Crystal record: RbYbCl3 (Pm-3m)

This crystal was built from RbYbF3 (Pm-3m) by replacing F by Cl.

We optimised the atoms and lattice with plane-wave r2SCAN in our DFT code, keeping the symmetry. We then ran the hybrid HSE06 (VASP) on the result. For comparison we relaxed it with PBEsol (our DFT code) and the machine-learned potential SevenNet-0+D3(BJ).

Computing times, on virtual CPUs of a shared AMD EPYC server
Method | k-points | One run
r2SCAN (our DFT code) | 5×5×5 | 12 s on 1 CPU
r2SCAN (VASP) | 5×5×5 | not given
PBEsol (our DFT code) | 5×5×5 | 6.6 s on 1 CPU
mBJ (VASP) | 5×5×5 | not given
HSE06 (VASP) | 3×3×3 | not given
HISS (our DFT code) | 3×3×3 | 31 s on 1 CPU
SevenNet-0+D3(BJ) | n/a | under 1 s on 1 CPU
One run is the wall time to compute the 5-atom cell from scratch, at fixed geometry with those k-points, plus any analysis of its bands, orbitals and charges, which differs between methods.

HSE06: The 4f electrons are frozen in the core as in Yb2+, so there are no 4f levels or moments. r2SCAN (VASP): With the Yb_2 pseudopotential, volumes can be far from those in all-electron runs with the same functional: YbO's is 5% smaller and YbF2's over 10% smaller, while YbS's is 4% larger. A review of the runs doubts the band gap from HSE06 (VASP), as the k-points may have missed a band edge, or a crossing of bands.

Band gap (eV): r2SCAN gives 0.59, HSE06 gives 6.46, PBEsol gives 0.31
Formation energy (eV/atom): r2SCAN gives −2.493, PBEsol gives −2.211, SevenNet-0+D3(BJ) gives −2.500
Volume per atom (Å³): r2SCAN gives 31.00, PBEsol gives 30.07, SevenNet-0+D3(BJ) gives 30.14
Bulk modulus (GPa): PBEsol gives 28, SevenNet-0+D3(BJ) gives 31
Harmonic-mean electron mass (m_e): r2SCAN gives 0.411, PBEsol gives 0.382
Shear modulus (GPa): PBEsol gives 15, SevenNet-0+D3(BJ) gives 13
Debye temperature from elasticity (K): PBEsol gives 204, SevenNet-0+D3(BJ) gives 195
Highest TO phonon at Γ (cm⁻¹): PBEsol gives 247, SevenNet-0+D3(BJ) gives 247

In VASP, r2SCAN gives a band gap of 5.81 eV and a volume per atom of 29.79 Å³.

At 0 K, PBEsol finds a vibration that is very soft or unstable.

The crystal is cubic (Pm-3m). Its primitive cell in fractional coordinates:
a, b, c = 5.372, 5.372, 5.372 Å; α, β, γ = 90°, 90°, 90°
Cl 0 0.5 0.5
Cl 0.5 0 0.5
Cl 0.5 0.5 0
Rb 0 0 0
Yb 0.5 0.5 0.5

Yb has 6 Cl at 2.69 Å.